Tetragonal Ba4Mg3Cu from first principles

Ba4Mg3Cu was derived from Ba4Mg3Zn (P4/mmm) by replacing Zn by Cu.

How was it computed?
Structure relaxed by r2SCAN in our DFT code. Relaxed separately: the hybrid HSE06 (our DFT code) and PBEsol (our DFT code).

Computing times, on virtual CPUs of a shared AMD EPYC server
Method | k-points | One run
r2SCAN (our DFT code) | 9×9×2 | 41 s on 1 CPU
PBEsol (our DFT code) | 9×9×2 | 30 s on 1 CPU
r2SCAN+SOC (our DFT code) | 9×9×2 | 58 s on 2 CPUs
rMS-RPBEl (VASP) | 9×9×2 | not given
HSE06 (our DFT code) | 7×7×2 | 45 s on 4 CPUs
One run is the wall time to compute the 8-atom cell from scratch, at fixed geometry with those k-points, plus any analysis of its bands, orbitals and charges, which differs between methods.

r2SCAN: This metal's shear constants change too much with the k-mesh or smearing to give. HSE06 tends to make a metal's bands too wide and its moments too large, so a GGA is often nearer to measurement. The density of states is a broadened average over interpolated bands, and can be 20% or more from the value at the Fermi level itself.

Where are the atoms?
The crystal is tetragonal (P4/mmm). Its primitive cell in JSON:
{"lattice_angstrom": [[-4.2242, 0.0, 0.0], [0.0, -4.2242, 0.0], [0.0, 0.0, 17.3755]], "species": ["Mg", "Mg", "Mg", "Cu", "Ba", "Ba", "Ba", "Ba"], "fractional": [[0.5, 0.5, 0.0], [0.5, 0.5, 0.2597], [0.5, 0.5, 0.7403], [0.5, 0.5, 0.5], [0.0, 0.0, 0.1298], [0.0, 0.0, 0.8702], [0.0, 0.0, 0.3928], [0.0, 0.0, 0.6072]]}

What does the calculation predict?
Property | Method and value
Formation energy (eV/atom) | r2SCAN gives 0.006, HSE06 gives −0.014, PBEsol gives −0.005
Volume per atom (Å³) | r2SCAN gives 38.76, HSE06 gives 39.52, PBEsol gives 36.22
Bulk modulus (GPa) | r2SCAN gives 18, HSE06 gives 17, PBEsol gives 20
Density of states at E_F (states/eV per atom) | r2SCAN gives 0.96, HSE06 gives 0.94, PBEsol gives 1.01

It has no band gap in r2SCAN, and the states at the Fermi level are mainly Ba d, Ba s and Mg p. It has none in HSE06 either.

What is known of its stability?
At 0 K, PBEsol finds no imaginary vibration at the zone centre.